Relaxed structures: Sb7Br3

In Sb7Br3, every Sb atom was replaced by P or Bi. Each began in the structure of Sb7Br3, and the atoms and the lattice relaxed within its symmetry.

Sb7Br3 (C2/m), unstable to distortion according to a learned potential, relaxed in PBE+D3(BJ):
{"group": "C2/m", "cell": {"a": 17.709, "b": 4.546, "c": 7.659, "beta": 103.02}, "sites": [["Br", "2d", 0, 0.5, 0.5], ["Br", "4i", 0.1815, 0.5, 0.8712], ["Sb", "2a", 0, 0, 0], ["Sb", "4i", 0.095, 0.5, 0.2138], ["Sb", "4i", 0.0991, 0, 0.6973], ["Sb", "4i", 0.1924, 0, 0.42]]}

Bi7Br3 (C2/m), held on the lattice of Sb7Br3, relaxed in PBE+D3(BJ):
{"group": "C2/m", "cell": {"a": 17.721, "b": 4.546, "c": 7.655, "beta": 103.02}, "sites": [["Bi", "2a", 0, 0, 0], ["Bi", "4i", 0.0969, 0.5, 0.2081], ["Bi", "4i", 0.099, 0, 0.6904], ["Bi", "4i", 0.1975, 0, 0.4035], ["Br", "2d", 0, 0.5, 0.5], ["Br", "4i", 0.185, 0.5, 0.8849]]}
